Crystal record: Ti2NbCu6 (P6/mmm)

This crystal was modelled from Ti2TaCu6 (P6/mmm) by replacing Ta by Nb.

Our DFT code relaxed the cell in r2SCAN, with our DFT code's soft PAW datasets, plane waves to 500 eV, Gaussian smearing of 0.1 eV. That geometry also served for the hybrid HSE06 (our DFT code). A copy was also relaxed with PBEsol (our DFT code).

Computing times, on virtual CPUs of a shared AMD EPYC server
Method | k-points | One run
r2SCAN (our DFT code) | 5×5×12 | 39 s on 1 CPU
PBEsol (our DFT code) | 5×5×12 | 36 s on 1 CPU
mBEEF (VASP) | 5×5×12 | not given
MS2 (GPAW) | 5×5×12 | not given
HSE06 (our DFT code) | 5×5×11 | 52 s on 6 CPUs
One run is the wall time to compute the 9-atom cell from scratch, at fixed geometry with those k-points, plus any analysis of its bands, orbitals and charges, which differs between methods.

The resistivity is only the part that phonons cause in a perfect, ordered crystal, by the Boltzmann equation with harmonic phonons and no thermal expansion. In tests, half of 74 compounds measured 1.1 to 2 times r2SCAN's value, or 1.2 to 2.1 times PBEsol's, in part from their defects. A quarter measured more, carbides often several times as much, and a few about a third less than was computed. The mean over directions is the inverse of the mean conductivity, and is near a polycrystal's value. HSE06 tends to make a metal's bands too wide and its moments too large, so a GGA is often nearer to measurement. The density of states is a broadened average over interpolated bands, and can be 20% or more from the value at the Fermi level itself.

data_Ti2NbCu6
_symmetry_space_group_name_H-M 'P6/mmm'
_symmetry_Int_Tables_number 191
_cell_length_a 7.335
_cell_length_b 7.335
_cell_length_c 2.543
_cell_angle_alpha 90
_cell_angle_beta 90
_cell_angle_gamma 120
loop_
_atom_site_label
_atom_site_fract_x
_atom_site_fract_y
_atom_site_fract_z
Ti1 0.3333 0.6667 0
Cu1 0 0.3354 0.5
Nb1 0 0 0

Property | r2SCAN | HSE06 | PBEsol
Formation energy (eV/atom) | −0.088 | n/a | −0.105
Volume per atom (Å³) | 13.16 | n/a | 12.94
Resistivity from phonons at 300 K (mean over directions), in μΩ cm | 20.1 | n/a | 19.2
Bulk modulus (GPa) | n/a | n/a | 166
Density of states at E_F (states/eV per atom) | 0.50 | 0.43 | 0.53

It has no band gap in r2SCAN. It has none in HSE06 either.

At 0 K, r2SCAN finds no imaginary vibration in a supercell of 180 atoms.